Co4RuAl3 (P4mm)

This crystal was derived from Co4NiAl3 (P4mm; itself made from Al by substitution) by replacing Ni by Ru.

How was it computed?
We optimised the atoms and lattice with plane-wave PBEsol in VASP, keeping the symmetry. We then ran r2SCAN+SOC (VASP) on the result. For comparison we relaxed it with the machine-learned potential PET-OMat-S.

Computing times, on virtual CPUs of a shared Intel Xeon server
Method | k-points | One run
PBEsol (VASP) | 13×13×4 | not given
MS1 (VASP) | 13×13×4 | not given
r2SCAN+SOC (VASP) | 13×13×4 | not given
r2SCAN (GPAW) | 13×13×4 | 11 min on 8 CPUs
PET-OMat-S | n/a | under 1 s on 1 CPU
PBEsol+DMFT (w2dynamics) | 16×16×4 | not given
One run is the wall time to compute the 8-atom cell from scratch, at fixed geometry with those k-points, plus any analysis of its bands, orbitals and charges, which differs between methods. DMFT's k-points and times are for primitive cells, which can have fewer atoms, and one run covers its bands and all the iterations of its loop.

The density of states is a broadened average over interpolated bands, and can be 20% or more from the value at the Fermi level itself. Bulk Co4RuAl3 was computed with parallel spins. At its relaxed geometry under PBEsol, the lower of two antiparallel starts ends within 15 meV per magnetic atom, so the true order is left open.

What does the calculation predict?
Property | PBEsol | r2SCAN+SOC | PET-OMat-S
Formation energy (eV/atom) | −0.231 | n/a | −0.248
Spin moment per atom (μB) | 0.58 | 0.74 | n/a
Volume per atom (Å³) | 11.97 | n/a | 12.39
Bulk modulus (GPa) | n/a | n/a | 163
Density of states at E_F (states/eV per atom) | 0.85 | 0.65 | n/a

It has no band gap in PBEsol, and the states at the Fermi level are mainly Co d. Dynamical mean-field theory (PBEsol+DMFT in w2dynamics; U = 7.3 eV and J = 0.88 eV on Co d; U = 4.7 eV and J = 0.62 eV on Ru d) describes the paramagnet at 600 K. Such results depend on U and J. The paramagnet is a metal whose quasiparticles are damped, so its mass enhancement is rough. It has a mass enhancement of 2.8 and unscreened d moments of up to 1.1 μB.

What is known of its stability?
At 0 K, PET-OMat-S finds it unstable, with imaginary vibration in a supercell of 32 atoms (down to 45i cm⁻¹).

Where are the atoms?
data_Co4RuAl3
_symmetry_space_group_name_H-M 'P4mm'
_symmetry_Int_Tables_number 99
_cell_length_a 2.953
_cell_length_b 2.953
_cell_length_c 10.979
_cell_angle_alpha 90
_cell_angle_beta 90
_cell_angle_gamma 90
loop_
_atom_site_label
_atom_site_fract_x
_atom_site_fract_y
_atom_site_fract_z
Al1 0 0 0.4873
Al2 0.5 0.5 0.6428
Al3 0.5 0.5 0.887
Co1 0 0 0.0058
Co2 0.5 0.5 0.1271
Co3 0 0 0.2279
Co4 0 0 0.7532
Ru1 0.5 0.5 0.3688